Relaxed structures: SnGeO4

One point defect at a time was put into SnGeO4: O vacancy (next to 3 Sn); Ge vacancy; Sn vacancy. The perfect cell has 24 atoms. Its lattice was held, and the atoms relaxed.

SnGeO4 (Pmn21), relaxed in LDA (CP2K):
{"group": "Pmn2_1", "cell": {"a": 3.036, "b": 9.099, "c": 4.506}, "sites": [["Ge", "2a", 0, 0.1146, 0.0014], ["O", "2a", 0, 0.2626, 0.2872], ["O", "2a", 0, 0.4671, 0.6959], ["O", "2a", 0, 0.7943, 0.3204], ["O", "2a", 0, 0.9758, 0.698], ["Sn", "2a", 0, 0.6361, 0.9971]]}

A neutral O vacancy (next to 3 Sn) in SnGeO4 (Pmn21), 24-atom cell, relaxed in LDA (CP2K):
23
Lattice="-4.5056 -3.0359 0 -4.5056 3.0359 0 0 0 -9.0991" pbc="T T T"
O -5.407 -1.531 -8.897
O -5.407 1.531 -8.897
Ge -4.499 0 -8.067
Ge -0.071 0 -8.02
O -3.695 -1.547 -7.262
O -3.695 1.547 -7.262
O -5.72 0 -6.749
O -1.356 0 -6.676
Sn -6.802 -1.435 -5.757
Sn -6.802 1.435 -5.757
O -3.093 0 -4.804
O -5.306 -1.53 -4.281
O -5.306 1.53 -4.281
Sn -4.448 0 -3.309
Sn -0.07 0 -3.226
O -3.504 -1.544 -2.421
O -3.504 1.544 -2.421
O -5.918 0 -1.878
O -1.492 0 -1.862
Ge -6.776 -1.495 -1.015
Ge -6.776 1.495 -1.015
O -7.674 0 -0.241
O -3.176 0 -0.247

A neutral Sn vacancy in SnGeO4 (Pmn21), 24-atom cell, spin-polarized, relaxed in PBE (GPAW):
23
Lattice="-4.6309 -3.0823 0 -4.6309 3.0823 0 0 0 -9.33" pbc="T T T"
O -5.539 -1.555 -9.105
O -5.539 1.555 -9.105
Ge -4.642 0 -8.238
Ge -0.025 0 -8.245
O -3.817 -1.566 -7.401
O -3.817 1.566 -7.401
O -5.994 0 -6.937
O -1.362 0 -6.88
Sn -2.324 -1.544 -5.926
Sn -2.324 1.544 -5.926
O -3.345 0 -5.067
O -7.845 0 -4.927
O -5.635 -1.535 -4.345
O -5.635 1.535 -4.345
Sn -4.66 0 -3.426
O -3.414 -1.377 -2.527
O -3.414 1.377 -2.527
O -6.063 0 -1.867
O -1.474 0 -1.879
Ge -6.948 -1.538 -1.04
Ge -6.948 1.538 -1.04
O -7.897 0 -0.265
O -3.233 0 -0.149
